Relaxed structures: Rb2MnSe2

In Rb2MnSe2, every Se atom was replaced by S or Te. Each began in the structure of Rb2MnSe2, and the atoms and the lattice relaxed within its symmetry.

Rb2MnSe2 (Ibam), spin-polarized, relaxed in PBE (GPAW):
{"group": "Ibam", "cell": {"a": 7.354, "b": 13.869, "c": 6.691}, "sites": [["Mn", "4b", 0, 0.5, 0.25], ["Rb", "8j", 0.1673, 0.1462, 0], ["Se", "8j", 0.1857, 0.3991, 0]]}

Rb2MnS2 (Ibam), spin-polarized, relaxed in PBE (GPAW):
{"group": "Ibam", "cell": {"a": 7.136, "b": 13.29, "c": 6.422}, "sites": [["Mn", "4b", 0, 0.5, 0.25], ["Rb", "8j", 0.1614, 0.1478, 0], ["S", "8j", 0.1829, 0.4015, 0]]}

Rb2MnTe2 (Ibam), spin-polarized, relaxed in PBE (GPAW):
{"group": "Ibam", "cell": {"a": 7.712, "b": 14.795, "c": 7.138}, "sites": [["Mn", "4b", 0, 0.5, 0.25], ["Rb", "8j", 0.176, 0.1437, 0], ["Te", "8j", 0.1883, 0.3966, 0]]}

Rb2MnS2 (Ibam), held on the lattice of Rb2MnSe2, spin-polarized, relaxed in PBE (GPAW):
{"group": "Ibam", "cell": {"a": 7.354, "b": 13.868, "c": 6.691}, "sites": [["Mn", "4b", 0, 0.5, 0.25], ["Rb", "8j", 0.1742, 0.1459, 0], ["S", "8j", 0.174, 0.4053, 0]]}
